Trigonal CsCrMo2O8 from first principles

The starting structure is Materials Project mp-1213686.

VASP relaxed the atoms and the lattice in PBE+U, with PBE PAW potentials (O, Cr_pv, Mo_pv, Cs_sv), a 520 eV cutoff, Gaussian smearing of 0.05 eV, U = 3.7 eV on Cr d, U = 4.38 eV on Mo d and 5×5×3 k-points along the computed cell's own vectors. r2SCAN was run once at that geometry, with no U, from the same starting spins. Its potential for Cr has the 3p shell in the core. The spins are collinear and spin–orbit coupling is left out, so no moment has an orbital part. An atom's moment is the part within a sphere round it, so the atoms' moments needn't add up to the cell's. In a test, such moments on V to Ni lay typically 0.2 to 0.4 μB from measured ordered moments. In a test, a search of spin orders like the one below ended with antiparallel spins for three in four known antiferromagnets, and with parallel ones for seven in eight ferromagnets.

Computing times, on virtual CPUs of a shared server
Method | k-points | Work | Runs | Total CPU time
PBE+U (VASP) | 5×5×3 | 1 cell of 12 atoms, relaxed | 6 | 1.9 h
r2SCAN (VASP) | 5×5×3 | 1 cell of 12 atoms, fixed geometry | 1 | 9.8 min
A total includes any relaxation, mostly from another method's geometry, and further runs for band edges, spin states, other properties or references, whose cells and meshes can differ.

The PBE+U formation energy is against the pure elements, each relaxed by the same method but with no U on Cr or Mo. It includes the fitted corrections of Wang et al. (2021) that the Materials Project uses: −0.687 eV for each O, −1.999 eV for each Cr and −3.202 eV for each Mo. In a test on known compounds, such values lay typically 0.05 eV per atom from measured enthalpies, and over 0.18 in one case of ten. It doesn't show whether the crystal is stable against other compounds.

The crystal is trigonal (P-3m1). Its 12-atom cell in fractional coordinates:
a, b, c = 5.744, 5.744, 8.317 Å; α, β, γ = 90°, 90°, 120°
O 0.6667 0.3333 0.0865
O 0.3333 0.6667 0.9135
O 0.8379 0.6758 0.3584
O 0.1621 0.3242 0.6416
O 0.3242 0.1621 0.3584
O 0.6758 0.8379 0.6416
O 0.8379 0.1621 0.3584
O 0.1621 0.8379 0.6416
Cr 0 0 0.5
Mo 0.6667 0.3333 0.2941
Mo 0.3333 0.6667 0.7059
Cs 0 0 0

Spin moments in μB, in the same order of atoms:
PBE+U: 0.01 0.01 −0.01 −0.01 −0.01 −0.01 −0.01 −0.01 2.87 0.03 0.03 0.00
r2SCAN: 0.02 0.02 −0.01 −0.01 −0.01 −0.01 −0.01 −0.01 2.80 0.04 0.04 0.00

Property | Method and value
Net spin moment of the 12-atom cell | PBE+U gives 3.00 μB, r2SCAN gives 3.00 μB
Formation energy | PBE+U gives −2.231 eV/atom
Volume | PBE+U gives 19.80 Å³ per atom

In PBE+U the state given has parallel spins, and a gap at the computed k-points. Its spins started with sizes of 4 μB on Cr and 1 μB on Mo. The crystal was first relaxed from a start with parallel spins, and two other patterns of signs were then tried at that geometry. The first state is the one given. The nearest other had antiparallel spins that cancel, and lay within 1 meV per atom of Cr of it, above or below. So small a difference leaves the true order open. The relaxation kept the symmetry of the atoms and their starting spins. Any distortions of under 0.02 Å were then averaged out.